Relaxed structures: Mg3Pd12Ga

One point defect at a time was put into Mg3Pd12Ga: Pd vacancy (site 4 of 5); N interstitial. The perfect cell has 32 atoms. Its lattice was held, and the atoms relaxed.

Mg3Pd12Ga (P4/mmm), relaxed in r2SCAN:
{"group": "P4/mmm", "cell": {"a": 3.936, "c": 15.551}, "sites": [["Ga", "1b", 0, 0, 0.5], ["Mg", "1a", 0, 0, 0], ["Mg", "2g", 0, 0, 0.253], ["Pd", "1c", 0.5, 0.5, 0], ["Pd", "1d", 0.5, 0.5, 0.5], ["Pd", "2h", 0.5, 0.5, 0.2518], ["Pd", "4i", 0, 0.5, 0.1261], ["Pd", "4i", 0, 0.5, 0.3794]]}

Mg3Pd12Ga (P4/mmm), relaxed in r2SCAN+rVV10:
{"group": "P4/mmm", "cell": {"a": 3.919, "c": 15.486}, "sites": [["Ga", "1b", 0, 0, 0.5], ["Mg", "1a", 0, 0, 0], ["Mg", "2g", 0, 0, 0.2529], ["Pd", "1c", 0.5, 0.5, 0], ["Pd", "1d", 0.5, 0.5, 0.5], ["Pd", "2h", 0.5, 0.5, 0.2517], ["Pd", "4i", 0, 0.5, 0.126], ["Pd", "4i", 0, 0.5, 0.3793]]}

A neutral Pd vacancy (site 4 of 5) in Mg3Pd12Ga (P4/mmm), 32-atom cell, relaxed in r2SCAN:
31
Lattice="3.9357 3.9357 0 3.9357 -3.9357 0 0 -3.9357 -15.5512" pbc="T T T"
Mg 3.936 -7.819 -15.495
Mg 3.936 -3.988 -15.495
Pd 1.968 -1.968 -15.497
Pd 5.903 -1.968 -15.497
Pd 1.968 -3.936 -13.588
Pd 5.904 -3.936 -13.588
Pd 3.936 -1.968 -13.588
Mg 3.936 -3.987 -11.669
Pd 1.967 -1.968 -11.687
Pd 5.904 -1.968 -11.687
Mg 3.936 0.051 -11.669
Pd 3.936 -5.904 -9.678
Pd 1.968 -3.936 -9.696
Pd 5.904 -3.936 -9.696
Pd 3.936 -1.968 -9.689
Ga 3.936 -3.928 -7.791
Pd 1.983 -1.968 -7.797
Pd 5.888 -1.968 -7.797
Ga 3.936 -0.008 -7.791
Pd 3.936 -1.968 -5.883
Pd 1.968 0 -5.903
Pd 5.904 0 -5.903
Pd 3.936 1.968 -5.925
Mg 3.936 -3.942 -3.919
Pd 1.959 -1.968 -3.899
Pd 5.912 -1.968 -3.899
Mg 3.936 0.006 -3.919
Pd 3.936 -1.968 -1.928
Pd 1.968 0 -1.915
Pd 5.904 0 -1.915
Pd 3.936 1.968 -1.926

A neutral Pd vacancy (site 4 of 5) in Mg3Pd12Ga (P4/mmm), 32-atom cell, relaxed in PBEsol:
31
Lattice="3.9102 3.9102 0 3.9102 -3.9102 0 0 -3.9102 -15.447" pbc="T T T"
Mg 3.91 -7.76 -15.388
Mg 3.91 -3.971 -15.388
Pd 1.967 -1.955 -15.401
Pd 5.853 -1.955 -15.401
Pd 1.955 -3.91 -13.498
Pd 5.865 -3.91 -13.498
Pd 3.91 -1.955 -13.499
Mg 3.91 -3.971 -11.598
Pd 1.969 -1.955 -11.6
Pd 5.851 -1.955 -11.6
Mg 3.91 0.061 -11.598
Pd 3.91 -5.865 -9.616
Pd 1.955 -3.91 -9.627
Pd 5.865 -3.91 -9.627
Pd 3.91 -1.955 -9.616
Ga 3.91 -3.904 -7.739
Pd 1.964 -1.955 -7.742
Pd 5.857 -1.955 -7.742
Ga 3.91 -0.006 -7.739
Pd 1.955 0 -5.862
Pd 5.865 0 -5.862
Pd 3.91 1.955 -5.877
Pd 3.91 -1.955 -5.848
Mg 3.91 -3.915 -3.89
Pd 1.949 -1.955 -3.876
Pd 5.872 -1.955 -3.876
Mg 3.91 0.004 -3.89
Pd 3.91 -1.955 -1.917
Pd 1.955 0 -1.907
Pd 5.865 0 -1.907
Pd 3.91 1.955 -1.917

A neutral Pd vacancy (site 4 of 5) in Mg3Pd12Ga (P4/mmm), 32-atom cell, relaxed in r2SCAN+rVV10:
31
Lattice="3.9188 3.9188 0 3.9188 -3.9188 0 0 -3.9188 -15.4856" pbc="T T T"
Mg 3.919 -7.782 -15.427
Mg 3.919 -3.974 -15.427
Pd 1.958 -1.959 -15.431
Pd 5.879 -1.959 -15.431
Pd 1.959 -3.919 -13.532
Pd 5.878 -3.919 -13.532
Pd 3.919 -1.959 -13.531
Mg 3.919 -3.973 -11.624
Pd 1.956 -1.959 -11.639
Pd 5.882 -1.959 -11.639
Mg 3.919 0.055 -11.624
Pd 1.959 -3.919 -9.657
Pd 5.878 -3.919 -9.657
Pd 3.919 -1.959 -9.657
Pd 3.919 -5.878 -9.634
Ga 3.919 -3.91 -7.759
Pd 1.979 -1.959 -7.764
Pd 5.858 -1.959 -7.764
Ga 3.919 -0.008 -7.759
Pd 3.919 -1.959 -5.854
Pd 1.959 0 -5.876
Pd 5.878 0 -5.876
Pd 3.919 1.959 -5.901
Mg 3.919 -3.926 -3.9
Pd 1.95 -1.959 -3.882
Pd 5.888 -1.959 -3.882
Mg 3.919 0.007 -3.9
Pd 3.919 -1.959 -1.922
Pd 1.959 0 -1.907
Pd 5.878 0 -1.907
Pd 3.919 1.959 -1.914

A neutral N interstitial in Mg3Pd12Ga (P4/mmm), 32-atom cell, relaxed in r2SCAN:
33
Lattice="3.9357 3.9357 0 3.9357 -3.9357 0 0 -3.9357 -15.5512" pbc="T T T"
Pd 3.936 -5.904 -13.661
Pd 1.968 -3.936 -13.691
Pd 3.936 -1.968 -13.661
Pd 5.904 -3.936 -13.639
N 1.968 -3.936 -11.617
Mg 4.05 -3.936 -11.632
Pd 5.904 -2.025 -11.629
Pd 1.968 -1.91 -11.629
Mg 3.821 0 -11.632
Pd 3.936 -5.904 -9.585
Pd 5.904 -3.936 -9.625
Pd 3.936 -1.968 -9.585
Pd 1.968 -3.936 -9.544
Ga 3.95 -3.936 -7.717
Pd 5.904 -2 -7.736
Pd 1.968 -1.936 -7.736
Ga 3.922 0 -7.717
Pd 3.936 -1.968 -5.875
Pd 1.968 0 -5.851
Pd 5.904 0 -5.895
Pd 3.936 1.968 -5.875
Mg 3.931 -3.936 -3.925
Pd 1.968 -1.974 -3.92
Pd 5.904 -1.961 -3.92
Mg 3.941 0 -3.925
Pd 3.936 -1.968 -1.983
Pd 1.968 0 -1.989
Pd 5.904 0 -1.98
Pd 3.936 1.968 -1.983
Mg 3.932 -3.936 -0.052
Mg 3.94 0 -0.052
Pd 1.968 -1.972 -0.039
Pd 5.904 -1.964 -0.039

A neutral N interstitial in Mg3Pd12Ga (P4/mmm), 32-atom cell, relaxed in PBEsol:
33
Lattice="3.9102 3.9102 0 3.9102 -3.9102 0 0 -3.9102 -15.447" pbc="T T T"
Pd 3.91 -5.865 -13.566
Pd 1.955 -3.91 -13.593
Pd 3.91 -1.955 -13.566
Pd 5.865 -3.91 -13.549
Mg 4.037 -3.91 -11.554
Mg 3.783 0 -11.554
N 1.955 -3.91 -11.547
Pd 5.865 -2 -11.55
Pd 1.955 -1.91 -11.55
Pd 3.91 -5.865 -9.527
Pd 1.955 -3.91 -9.501
Pd 5.865 -3.91 -9.549
Pd 3.91 -1.955 -9.527
Ga 3.923 -3.91 -7.67
Pd 5.865 -1.967 -7.686
Pd 1.955 -1.943 -7.686
Ga 3.898 0 -7.67
Pd 3.91 -1.955 -5.836
Pd 1.955 0 -5.824
Pd 5.865 0 -5.84
Pd 3.91 1.955 -5.836
Mg 3.908 -3.91 -3.896
Pd 1.955 -1.956 -3.893
Pd 5.865 -1.954 -3.893
Mg 3.913 0 -3.896
Pd 3.91 -1.955 -1.967
Pd 1.955 0 -1.97
Pd 5.865 0 -1.969
Pd 3.91 1.955 -1.967
Mg 3.905 -3.91 -0.049
Pd 1.955 -1.959 -0.037
Pd 5.865 -1.951 -0.037
Mg 3.916 0 -0.049

A neutral N interstitial in Mg3Pd12Ga (P4/mmm), 32-atom cell, relaxed in r2SCAN+rVV10:
33
Lattice="3.9188 3.9188 0 3.9188 -3.9188 0 0 -3.9188 -15.4856" pbc="T T T"
Pd 3.919 -5.878 -13.602
Pd 1.959 -3.919 -13.637
Pd 5.878 -3.919 -13.585
Pd 3.919 -1.959 -13.602
N 1.959 -3.919 -11.569
Mg 4.033 -3.919 -11.584
Pd 5.878 -2.02 -11.581
Pd 1.959 -1.899 -11.581
Mg 3.804 0 -11.584
Pd 5.878 -3.919 -9.583
Pd 3.919 -5.878 -9.55
Pd 1.959 -3.919 -9.502
Pd 3.919 -1.959 -9.55
Ga 3.933 -3.919 -7.685
Pd 5.878 -1.991 -7.703
Pd 1.959 -1.928 -7.703
Ga 3.905 0 -7.685
Pd 5.878 0 -5.868
Pd 3.919 -1.959 -5.848
Pd 1.959 0 -5.824
Pd 3.919 1.959 -5.848
Mg 3.914 -3.919 -3.907
Pd 1.959 -1.965 -3.903
Pd 5.878 -1.953 -3.903
Mg 3.924 0 -3.907
Pd 3.919 -1.959 -1.974
Pd 1.959 0 -1.979
Pd 5.878 0 -1.972
Pd 3.919 1.959 -1.974
Mg 3.914 -3.919 -0.052
Mg 3.923 0 -0.052
Pd 1.959 -1.964 -0.039
Pd 5.878 -1.955 -0.039
